Relaxed structures: Ti2NbVSi4

In Ti2NbVSi4, every V atom was replaced by Hf or Ta. Each began in the structure of Ti2NbVSi4, and the atoms and the lattice relaxed within its symmetry.

Ti2NbHfSi4 (Pmm2), held on the lattice of Ti2NbVSi4, relaxed in PBE (VASP):
{"group": "Pmm2", "cell": {"a": 3.512, "b": 7.542, "c": 4.417}, "sites": [["Hf", "1d", 0.5, 0.5, 0.5506], ["Nb", "1b", 0, 0.5, 0.0506], ["Si", "2g", 0, 0.2375, 0.5509], ["Si", "2h", 0.5, 0.2411, 0.051], ["Ti", "1a", 0, 0, 0.0504], ["Ti", "1c", 0.5, 0, 0.5505]]}
